ScGeSbS4 (Cmme)

ScGeSbS4 was derived from ScGeSbTe4 (I-4m2; itself made from GeSb2Te4 by substitution) by rearranging the Sc and Ge atoms into a pattern of space group Cmme, then replacing Te by S.

Method
Structure relaxed by PBE in the program VASP. Relaxed separately: the machine-learned potential PET-OMat-S.

Computing times, on virtual CPUs of a shared server
Method | k-points | One run
PBE (VASP) | 5×5×4 | not given
SCAN (GPAW) | 5×5×4 | 25 min on 8 CPUs
PET-OMat-S | n/a | under 1 s on 1 CPU
One run is the wall time to compute the 14-atom cell from scratch, at fixed geometry with those k-points, plus any analysis of its bands, orbitals and charges, which differs between methods.

A machine-learned potential finds that this structure, once disturbed, distorts and gains at least 23 meV per atom. The formation energy's elemental references include the S8 molecule.

Structure
data_ScGeSbS4
_symmetry_space_group_name_H-M 'Cmme'
_symmetry_Int_Tables_number 67
_cell_length_a 7.559
_cell_length_b 10.655
_cell_length_c 7.726
_cell_angle_alpha 90
_cell_angle_beta 90
_cell_angle_gamma 90
loop_
_atom_site_label
_atom_site_fract_x
_atom_site_fract_y
_atom_site_fract_z
Sc1 0.25 0 0
Ge1 0.25 0 0.5
Sb1 0 0.25 0.2551
S1 0 0.5033 0.2355
S2 0.25 0.25 0
S3 0.25 0.25 0.5

Sc has 6 S at 2.62 to 2.66 Å; Ge has 6 S at 2.66 to 2.78 Å; Sb has 6 S at 2.67 to 2.73 Å.

Properties
Band gap (eV): PBE gives 0.10
Formation energy (eV/atom): PBE gives −0.707, PET-OMat-S gives −0.711
Volume per atom (Å³): PBE gives 22.22, PET-OMat-S gives 22.22
Bulk modulus (GPa): PET-OMat-S gives 62

The PBE gap is so narrow that the bands may be crossed or inverted.

Stability
At 0 K, PET-OMat-S finds it unstable, with imaginary vibration at the zone centre (down to 184i cm⁻¹).